Crystal record: BaSrZr2O6 (I4mm)

This crystal was built from BaTiO3 (P4mm) by replacing 50% of the Ba by Sr in an ordered pattern, then replacing Ti by Zr.

Method
PBE: plane-wave DFT (VASP), gave the structure
HSE06: hybrid DFT (VASP), at the PBE geometry
MACE-MPA-0+D3(BJ): machine-learned potential, relaxed for itself

Computing times, on virtual CPUs of a shared server
Method | k-points | One run
PBE (VASP) | 6×6×6 | 2.9 min on 1 CPU
HSE06 (VASP) | 3×3×3 | 6.8 min on 4 CPUs
MACE-MPA-0+D3(BJ) | n/a | under 1 s on 1 CPU
One run is the wall time to compute the 10-atom cell from scratch, at fixed geometry with those k-points, plus any analysis of its bands, orbitals and charges, which differs between methods.

A machine-learned potential finds that this structure, once disturbed, distorts and gains at least 14 meV per atom.

Properties
Property | Method and value
Band gap (eV) | PBE gives 3.25, HSE06 gives 4.76
Formation energy (eV/atom) | PBE gives −3.295, MACE-MPA-0+D3(BJ) gives −3.449
Volume per atom (Å³) | PBE gives 14.87, MACE-MPA-0+D3(BJ) gives 14.89
Harmonic-mean electron mass (m_e) | PBE gives 0.609
Mean electronic permittivity | PBE gives 4.70

In PBE the gap is direct in this ordered cell; the valence edge is mainly O p; the conduction edge is mainly Zr d.

Experiment
A sample of this composition has been made, with a cell that fits Imma (Rout, 2006).

Stability
At 0 K, PBE finds it unstable, with imaginary vibration at the zone centre (down to 119i cm⁻¹).

Structure
data_BaSrZr2O6
_symmetry_space_group_name_H-M 'I4mm'
_symmetry_Int_Tables_number 107
_cell_length_a 5.939
_cell_length_b 5.939
_cell_length_c 8.434
_cell_angle_alpha 90
_cell_angle_beta 90
_cell_angle_gamma 90
loop_
_atom_site_label
_atom_site_fract_x
_atom_site_fract_y
_atom_site_fract_z
O1 0.253 0.253 0.028
O2 0 0.5 0.2838
Zr1 0 0.5 0.0394
Sr1 0 0 0.3091
Ba1 0 0 0.7923

Zr has 6 O at 2.06 to 2.16 Å.